Hexagonal Sc2HfZn6 from first principles

The starting structure is a calculated one from the Alexandria database (agm005615857).

r2SCAN: meta-GGA DFT (our DFT code), gave the structure
HSE06: hybrid DFT (our DFT code), at the r2SCAN geometry
PBEsol: plane-wave DFT (our DFT code), relaxed for itself
MACE-MPA-0: machine-learned potential, relaxed for itself

Computing times, on virtual CPUs of a shared AMD EPYC server
Method | k-points | One run
r2SCAN (our DFT code) | 5×5×10 | 34 s on 1 CPU
r2SCAN (VASP) | 5×5×10 | not given
PBEsol (our DFT code) | 5×5×10 | 20 s on 1 CPU
MS-PBEl (VASP) | 5×5×10 | not given
r2SCAN (our DFT code, second run) | 5×5×10 | 22 s on 1 CPU
HSE06 (our DFT code) | 5×5×10 | 90 s on 6 CPUs
MACE-MPA-0 | n/a | under 1 s on 1 CPU
One run is the wall time to compute the 9-atom cell from scratch, at fixed geometry with those k-points, plus any analysis of its bands, orbitals and charges, which differs between methods.

HSE06 tends to make a metal's bands too wide and its moments too large, so a GGA is often nearer to measurement. The density of states is a broadened average over interpolated bands, and can be 20% or more from the value at the Fermi level itself.

The crystal is hexagonal (P6/mmm). Its primitive cell in POSCAR format:
Sc2HfZn6
1.0
7.457 0 0
-3.7285 6.458 0
0 0 3.1467
Sc Zn Hf
2 6 1
Direct
0.3333 0.6667 0
0.6667 0.3333 0
0.3326 0 0.5
0.6674 0 0.5
0.3326 0.3326 0.5
0.6674 0.6674 0.5
0 0.3326 0.5
0 0.6674 0.5
0 0 0

At 0 K, MACE-MPA-0 finds no imaginary vibration in a supercell of 36 atoms.

Property | Method and value
Formation energy (eV/atom) | r2SCAN gives −0.363, PBEsol gives −0.337, MACE-MPA-0 gives −0.320
Volume per atom (Å³) | r2SCAN gives 16.84, PBEsol gives 16.45, MACE-MPA-0 gives 17.18
Bulk modulus (GPa) | PBEsol gives 99, MACE-MPA-0 gives 83
Density of states at E_F (states/eV per atom) | r2SCAN gives 0.68, HSE06 gives 0.57, PBEsol gives 0.72
Shear modulus (GPa) | PBEsol gives 65, MACE-MPA-0 gives 56
Debye temperature from elasticity (K) | PBEsol gives 385, MACE-MPA-0 gives 358
Highest phonon at Γ (cm⁻¹) | PBEsol gives 235, MACE-MPA-0 gives 219

It has no band gap in r2SCAN, and the states at the Fermi level are mainly Sc d and Hf d. It has none in HSE06 either.